Crystal record: In5P3As2 (Imm2)

The starting structure is that of InP (F-43m), with 2/5 of the P replaced by As in one ordered arrangement.

How was it computed?
The DFT code relaxed the cell in PBEsol, with the DFT code's soft PAW datasets, plane waves to 420 eV, Gaussian smearing of 0.02 eV. That geometry also served for the hybrid PBE0+D4.

Computing times, on virtual CPUs of a shared Intel Xeon (Granite Rapids) server
Method | k-points | One run
PBEsol | 6×6×6 | 4.6 min on 1 CPU
r2SCAN | 6×6×6 | 2 min on 2 CPUs
PBE0+D4 | 3×3×3 | 7.5 min on 1 CPU
One run is the wall time to compute the 10-atom cell from scratch, at fixed geometry with those k-points, plus any analysis of its bands, orbitals and charges, which differs between methods.

The formation energy's elemental references include orthorhombic P.

Where are the atoms?
The crystal is orthorhombic (Imm2). Its primitive cell in JSON:
{"lattice_angstrom": [[-2.1086, 10.542, 2.976], [2.1086, -10.542, 2.976], [2.1086, 10.542, -2.976]], "species": ["P", "P", "P", "As", "As", "In", "In", "In", "In", "In"], "fractional": [[0.8465, 0.7495, 0.0971], [0.2502, 0.7502, 0.5], [0.6524, 0.7495, 0.9029], [0.0518, 0.7505, 0.3013], [0.4492, 0.7505, 0.6987], [0.794, 0.9908, 0.8033], [0.1875, 0.9908, 0.1967], [0.6031, 0.006, 0.5971], [0.0062, 0.0062, 0.0], [0.409, 0.006, 0.4029]]}

What does the calculation predict?
Band gap (eV): PBEsol gives 0.11, PBE0+D4 gives 1.59
Formation energy (eV/atom): PBEsol gives −0.200
Volume per atom (Å³): PBEsol gives 26.46
Bulk modulus (GPa): PBEsol gives 62

The PBEsol gap is so narrow that the bands may be crossed or inverted. r2SCAN in a DFT program disagrees on the formation energy, giving −0.379 eV/atom.

What has been measured?
The measured band gap is 0.9263 eV at 4 K (Merritt et al., 2014; on samples of about this composition whose sites are disordered), while PBE0+D4 gives 1.59 eV.

What is known of its stability?
At 0 K, PBEsol finds no imaginary vibration at the zone centre.